Relaxed structures: GaN

Hydrostatic pressure was applied to GaN. The atoms and the lattice relaxed at each pressure.

GaN (F-43m), at 2 GPa, relaxed in PBEsol (VASP):
{"group": "F-43m", "cell": {"a": 4.481}, "sites": [["Ga", "4a", 0, 0, 0], ["N", "4d", 0.25, 0.25, 0.75]]}

GaN (F-43m), at 4 GPa, relaxed in PBEsol (VASP):
{"group": "F-43m", "cell": {"a": 4.466}, "sites": [["Ga", "4a", 0, 0, 0], ["N", "4d", 0.25, 0.25, 0.75]]}

GaN (F-43m), at 6 GPa, relaxed in PBEsol (VASP):
{"group": "F-43m", "cell": {"a": 4.452}, "sites": [["Ga", "4a", 0, 0, 0], ["N", "4d", 0.25, 0.25, 0.75]]}

GaN (F-43m), at 8 GPa, relaxed in PBEsol (VASP):
{"group": "F-43m", "cell": {"a": 4.438}, "sites": [["Ga", "4a", 0, 0, 0], ["N", "4d", 0.25, 0.25, 0.75]]}
